Orthorhombic AgRuRh2Co2 from first principles

This crystal was derived from RuIrCo (Pmm2; itself made from Ir by substitution) by replacing Ir by Rh, then making a 1 + 1 superlattice of Ru and Ag (010) planes (on the ordered crystal's own axes).

VASP relaxed the cell in PBEsol, with PBE PAW potentials (Co, Ru_pv, Rh_pv, Ag), a 450 eV cutoff, Gaussian smearing of 0.1 eV. That geometry also served for r2SCAN (VASP) and TM (VASP). A copy was also relaxed with the machine-learned potential PET-OMat-S.

Computing times, on virtual CPUs of a shared Intel Xeon server
Method | k-points | One run
PBEsol (VASP) | 14×10×5 | not given
r2SCAN (VASP) | 14×10×5 | not given
TM (VASP) | 14×10×5 | not given
PET-OMat-S | n/a | under 1 s on 1 CPU
PBEsol+DMFT (w2dynamics) | 14×10×4 | 16 min on 16 CPUs
One run is the wall time to compute the 6-atom cell from scratch, at fixed geometry with those k-points, plus any analysis of its bands, orbitals and charges, which differs between methods. DMFT's k-points and times are for primitive cells, which can have fewer atoms, and one run covers its bands and all the iterations of its loop.

TM is Tao and Mo's meta-GGA, which comes from an expansion of the density matrix. The density of states is a broadened average over interpolated bands, and can be 20% or more from the value at the Fermi level itself. The spins were started parallel, and another order may lie lower.

The crystal is orthorhombic (Pmm2). Its primitive cell in extended XYZ format, in Å:
6
Lattice="0 2.6554 0 0 0 3.6766 8.0857 0 0" pbc="T T T"
Co 6.551 1.328 1.838
Co 4.103 1.328 1.838
Ag 8.02 0 0
Ru 1.533 1.328 1.838
Rh 5.338 0 0
Rh 2.755 0 0

Property | Method and value
Formation energy (eV/atom) | PBEsol gives 0.260, PET-OMat-S gives 0.249
Spin moment per atom (μB) | PBEsol gives 0.71, r2SCAN gives 0.95, TM gives 0.78
Volume per atom (Å³) | PBEsol gives 13.16, PET-OMat-S gives 13.77
Bulk modulus (GPa) | PET-OMat-S gives 139
Density of states within 0.4 eV of E_F (states/eV per atom) | PBEsol gives 1.35, r2SCAN gives 0.97, TM gives 1.23

It has no band gap in PBEsol, and the states at the Fermi level are mainly Co d and Rh d. Dynamical mean-field theory (PBEsol+DMFT in w2dynamics; U = 7.3 eV and J = 0.88 eV on Co d; U = 4.5 eV and J = 0.67 eV on Rh d; U = 4.7 eV and J = 0.62 eV on Ru d) describes the paramagnet at 600 K. Such results depend on U and J. The paramagnet is a metal whose quasiparticles are damped, so its mass enhancement is rough. It has a mass enhancement of 2.0 and unscreened d moments of up to 1.1 μB.

At 0 K, PET-OMat-S finds no imaginary vibration in a supercell of 48 atoms. In PBEsol it is unstable against its elements.